Relaxed structures: Ca2Cu3InGa4

One point defect at a time was put into Ca2Cu3InGa4: Ga-on-Ca antisite; In-on-Ca antisite. The perfect cell has 30 atoms. Its lattice was held, and the atoms relaxed.

Ca2Cu3InGa4 (P-4m2), relaxed in r2SCAN:
{"group": "P-4m2", "cell": {"a": 4.201, "c": 10.57}, "sites": [["Ca", "2g", 0, 0.5, 0.7381], ["Cu", "1a", 0, 0, 0], ["Cu", "2g", 0, 0.5, 0.3785], ["Ga", "1c", 0.5, 0.5, 0.5], ["Ga", "1d", 0, 0, 0.5], ["Ga", "2g", 0, 0.5, 0.1538], ["In", "1b", 0.5, 0.5, 0]]}

Ca2Cu3InGa4 (P-4m2), relaxed in PBEsol:
{"group": "P-4m2", "cell": {"a": 4.163, "c": 10.553}, "sites": [["Ca", "2g", 0, 0.5, 0.7379], ["Cu", "1a", 0, 0, 0], ["Cu", "2g", 0, 0.5, 0.3775], ["Ga", "1c", 0.5, 0.5, 0.5], ["Ga", "1d", 0, 0, 0.5], ["Ga", "2g", 0, 0.5, 0.1542], ["In", "1b", 0.5, 0.5, 0]]}

A neutral Ga-on-Ca antisite in Ca2Cu3InGa4 (P-4m2), 30-atom cell, relaxed in r2SCAN:
30
Lattice="4.2007 4.2007 0 -8.4014 4.2007 0 0 0 10.5701" pbc="T T T"
In -2.141 1.636 0.188
In 1.999 2.432 0.199
Ga -2.205 4.039 1.498
Ga -6.338 4.223 1.501
Ga -0.283 0.799 2.496
Ga 0.134 3.255 2.501
Ca -4.226 6.142 2.746
Ca -0.114 6.316 2.744
Cu -6.394 4.125 3.926
Cu -2.147 4.13 3.923
Cu 2.029 4.127 3.859
Ga -2.119 2.027 5.242
Ga 1.978 2.028 5.243
Ga -4.269 4.128 5.232
Ga -0.044 4.086 5.233
Ga 4.103 4.169 5.232
Ga -2.171 6.227 5.261
Cu -4.288 6.242 6.531
Cu -0.054 6.215 6.529
Cu -0.071 2.027 6.624
Ca -6.37 4.12 7.779
Ca -2.173 4.135 7.783
Ca 2.03 4.129 7.767
Ga -4.352 6.23 8.945
Ga 0.006 6.227 8.942
Ga -0.067 2.028 9.023
Cu -4.271 4.128 10.48
Cu -0.143 4.159 10.524
In -2.172 6.232 10.499
Cu -4.2 8.301 10.525

A neutral Ga-on-Ca antisite in Ca2Cu3InGa4 (P-4m2), 30-atom cell, relaxed in PBEsol:
30
Lattice="4.1629 4.1629 0 -8.3257 4.1629 0 0 0 10.553" pbc="T T T"
In -2.125 1.596 0.215
In 1.984 2.444 0.233
Ga -2.205 4 1.492
Ga -6.26 4.191 1.492
Ga -0.288 0.785 2.483
Ga 0.137 3.231 2.492
Ca -4.183 6.085 2.742
Ca -0.117 6.261 2.74
Cu 2.011 4.088 3.842
Cu -6.343 4.084 3.9
Cu -2.121 4.097 3.899
Ga -2.096 2.01 5.222
Ga 1.957 2.007 5.222
Ga -4.232 4.091 5.218
Ga -0.044 4.058 5.237
Ga 4.066 4.122 5.235
Ga -2.153 6.171 5.252
Cu -4.254 6.177 6.535
Cu -0.05 6.167 6.531
Cu -0.069 2.008 6.626
Ca -6.317 4.074 7.765
Ca -2.149 4.103 7.77
Ca 2.012 4.092 7.755
Ga -4.333 6.164 8.931
Ga 0.023 6.179 8.925
Ga -0.063 2.01 9.015
Cu -4.232 4.089 10.465
Cu -0.167 4.123 10.496
In -2.152 6.176 10.476
Cu -4.137 8.227 10.496

A neutral In-on-Ca antisite in Ca2Cu3InGa4 (P-4m2), 30-atom cell, relaxed in r2SCAN:
30
Lattice="4.2007 4.2007 0 -8.4014 4.2007 0 0 0 10.5701" pbc="T T T"
Ga -6.349 4.233 1.605
Ga -2.053 4.168 1.605
Ga 2.1 4.201 1.632
Ca -4.209 2.121 2.758
Ca -4.193 6.28 2.758
In 0 2.1 2.926
Cu -6.345 4.242 3.987
Cu -2.056 4.16 3.987
Cu 2.1 4.201 4.004
Ga -4.201 4.201 5.238
Ga -2.1 6.301 5.238
Ga -2.09 2.084 5.34
Ga 2.09 2.117 5.34
Ga 0.018 4.195 5.344
Ga 4.183 4.207 5.344
Cu -4.231 2.134 6.55
Cu -4.17 6.267 6.55
Cu 0 2.1 6.631
Ca -6.302 4.194 7.786
Ca -2.1 4.207 7.786
Ca 2.1 4.201 7.831
Ga -4.21 2.123 8.915
Ga -4.191 6.279 8.915
Ga 0 2.1 8.984
Cu -4.201 4.201 10.521
Cu -0.002 4.22 10.509
Cu -4.199 8.382 10.509
In -2.129 2.084 10.556
In -6.272 6.317 10.556
In -2.1 6.301 10.559

A neutral In-on-Ca antisite in Ca2Cu3InGa4 (P-4m2), 30-atom cell, relaxed in PBEsol:
30
Lattice="4.1629 4.1629 0 -8.3257 4.1629 0 0 0 10.553" pbc="T T T"
Ga -2.036 4.131 1.607
Ga -6.289 4.195 1.607
Ga 2.081 4.163 1.638
Ca -4.171 2.101 2.755
Ca -4.154 6.225 2.755
In 0 2.081 2.895
Cu -2.038 4.122 3.971
Cu -6.287 4.204 3.971
Cu 2.081 4.163 3.994
Ga -4.163 4.163 5.227
Ga -2.081 6.244 5.227
Ga -2.075 2.068 5.331
Ga 2.075 2.095 5.331
Ga 0.014 4.159 5.334
Ga 4.148 4.166 5.334
Cu -4.197 2.118 6.552
Cu 0 2.081 6.624
Cu -4.129 6.208 6.552
Ca -6.245 4.157 7.774
Ca -2.081 4.169 7.774
Ca 2.081 4.163 7.815
Ga -4.174 2.103 8.899
Ga -4.152 6.223 8.899
Ga 0 2.081 8.962
In -2.11 2.064 10.538
Cu -4.163 4.163 10.513
Cu -0.001 4.18 10.497
In -2.081 6.244 10.545
In -6.216 6.261 10.538
Cu -4.162 8.309 10.497
